Relaxed structures: SrCuGe

Films of SrCuGe with (11-20) faces were cut to different thicknesses. Each has the bulk's composition, and bare surfaces. Indices refer to the conventional cell of the ordered crystal (P63/mmc). The in-plane lattice was held at the bulk's, and all atoms relaxed.

The (11-20) surface of SrCuGe (P63/mmc), 4.1 Å film, relaxed in r2SCAN:
12
Lattice="9.3067 0 0 0 7.2208 0 0 0 15.0724" pbc="T T F"
Sr 0 3.61 6.514
Sr 4.653 3.61 6.514
Cu 6.98 1.012 6.618
Ge 2.327 1.296 6.603
Ge 6.98 5.925 6.603
Cu 2.327 6.209 6.618
Ge 6.98 2.314 8.469
Cu 2.327 2.599 8.454
Cu 6.98 4.622 8.454
Ge 2.327 4.907 8.469
Sr 0 0 8.558
Sr 4.653 0 8.558

The (11-20) surface of SrCuGe (P63/mmc), 4.1 Å film, relaxed in PBEsol:
12
Lattice="9.1552 0 0 0 7.1788 0 0 0 15.0724" pbc="T T F"
Ge 2.289 1.208 6.471
Sr 0 3.589 6.516
Sr 4.578 3.589 6.516
Ge 6.866 5.971 6.471
Cu 6.866 1.084 6.72
Cu 2.289 6.095 6.72
Cu 2.289 2.505 8.352
Cu 6.866 4.674 8.352
Sr 0 0 8.557
Sr 4.578 0 8.557
Ge 6.866 2.381 8.601
Ge 2.289 4.798 8.601

The (11-20) surface of SrCuGe (P63/mmc), 6.2 Å film, relaxed in r2SCAN:
18
Lattice="9.3067 0 0 0 7.2208 0 0 0 17.1447" pbc="T T F"
Sr 0 3.61 6.544
Sr 4.653 3.61 6.544
Ge 2.327 1.265 6.56
Ge 6.98 5.956 6.56
Cu 6.98 1.03 6.771
Cu 2.327 6.191 6.771
Sr 0 0 8.572
Sr 4.653 0 8.572
Cu 2.327 2.385 8.572
Ge 6.98 2.509 8.572
Ge 2.327 4.712 8.572
Cu 6.98 4.835 8.572
Cu 6.98 1.03 10.374
Cu 2.327 6.191 10.374
Ge 2.327 1.265 10.585
Sr 0 3.61 10.601
Sr 4.653 3.61 10.601
Ge 6.98 5.956 10.585

The (11-20) surface of SrCuGe (P63/mmc), 6.2 Å film, relaxed in PBEsol:
18
Lattice="9.1552 0 0 0 7.1788 0 0 0 17.1447" pbc="T T F"
Ge 2.289 1.243 6.546
Ge 6.866 5.936 6.546
Sr 0 3.589 6.552
Sr 4.578 3.589 6.552
Cu 6.866 1.049 6.76
Cu 2.289 6.13 6.76
Sr 0 0 8.572
Sr 4.578 0 8.572
Cu 2.289 2.349 8.572
Ge 6.866 2.512 8.572
Ge 2.289 4.667 8.572
Cu 6.866 4.83 8.572
Cu 6.866 1.049 10.385
Cu 2.289 6.13 10.385
Ge 2.289 1.243 10.599
Sr 0 3.589 10.593
Sr 4.578 3.589 10.593
Ge 6.866 5.936 10.599

The (11-20) surface of SrCuGe (P63/mmc), 8.3 Å film, relaxed in r2SCAN:
24
Lattice="9.3067 0 0 0 7.2208 0 0 0 19.2171" pbc="T T F"
Ge 2.327 1.319 6.449
Ge 6.98 5.901 6.449
Sr 0 3.61 6.505
Sr 4.653 3.61 6.505
Cu 6.98 0.987 6.755
Cu 2.327 6.234 6.755
Sr 0 0 8.542
Sr 4.653 0 8.542
Cu 2.327 2.364 8.551
Ge 6.98 2.47 8.591
Ge 2.327 4.75 8.591
Cu 6.98 4.857 8.551
Ge 2.327 1.14 10.626
Ge 6.98 6.081 10.626
Cu 6.98 1.247 10.666
Sr 0 3.61 10.675
Sr 4.653 3.61 10.675
Cu 2.327 5.974 10.666
Cu 2.327 2.624 12.462
Cu 6.98 4.597 12.462
Sr 0 0 12.712
Sr 4.653 0 12.712
Ge 6.98 2.291 12.768
Ge 2.327 4.93 12.768

The (11-20) surface of SrCuGe (P63/mmc), 8.3 Å film, relaxed in PBEsol:
24
Lattice="9.1552 0 0 0 7.1788 0 0 0 19.2171" pbc="T T F"
Ge 2.289 1.3 6.448
Ge 6.866 5.879 6.448
Sr 0 3.589 6.534
Sr 4.578 3.589 6.534
Cu 6.866 1.003 6.75
Cu 2.289 6.176 6.75
Sr 0 0 8.551
Sr 4.578 0 8.551
Cu 2.289 2.338 8.558
Ge 6.866 2.462 8.596
Ge 2.289 4.717 8.596
Cu 6.866 4.841 8.558
Ge 2.289 1.128 10.621
Ge 6.866 6.051 10.621
Cu 6.866 1.251 10.659
Sr 0 3.589 10.667
Sr 4.578 3.589 10.667
Cu 2.289 5.927 10.659
Cu 2.289 2.587 12.467
Cu 6.866 4.592 12.467
Sr 0 0 12.684
Sr 4.578 0 12.684
Ge 6.866 2.289 12.769
Ge 2.289 4.889 12.769
